Crystal record: In3Al2AsSb4 (Cm)

The starting structure is that of InSb (F-43m), with 1/5 of the Sb replaced by As and 2/5 of the In replaced by Al in one ordered arrangement.

The geometry is from PBE (VASP, 450 eV cutoff) under symmetry constraints. Single-point runs followed with revTPSS (VASP). Values from the machine-learned potential PET-MAD-S 1.6 follow a separate relaxation.

Computing times, on virtual CPUs of a shared server
Method | k-points | One run
PBE (VASP) | 5×5×5 | 3.2 min on 2 CPUs
revTPSS (VASP) | 5×5×5 | 4.5 min on 6 CPUs
PET-MAD-S 1.6 | n/a | under 1 s on 1 CPU
One run is the wall time to compute the 10-atom cell from scratch, at fixed geometry with those k-points, plus any analysis of its bands, orbitals and charges, which differs between methods.

The crystal is monoclinic (Cm). Its primitive cell in JSON:
{"lattice_angstrom": [[0.0, -4.5065, 0.0], [-7.481, 2.2532, 0.0205], [-2.0139, 2.2532, -9.575]], "species": ["Al", "Al", "As", "In", "In", "In", "Sb", "Sb", "Sb", "Sb"], "fractional": [[0.0048, 0.9992, 0.0104], [0.6065, 0.8047, 0.4082], [0.1873, 0.8454, 0.5291], [0.1966, 0.6138, 0.7793], [0.3882, 0.1739, 0.6024], [0.8026, 0.4072, 0.198], [0.4113, 0.4622, 0.3603], [0.5979, 0.0388, 0.157], [0.8058, 0.6695, 0.942], [0.9992, 0.2353, 0.7632]]}

Property | Method and value
Band gap (eV) | PBE gives 0.00, revTPSS gives 0.19
Formation energy (eV/atom) | PBE gives −0.155, PET-MAD-S 1.6 gives −0.269
Volume per atom (Å³) | PBE gives 32.30, PET-MAD-S 1.6 gives 31.15
Bulk modulus (GPa) | PET-MAD-S 1.6 gives 48

It has no band gap in PBE.

At 0 K, PET-MAD-S 1.6 finds no imaginary vibration in a supercell of 80 atoms.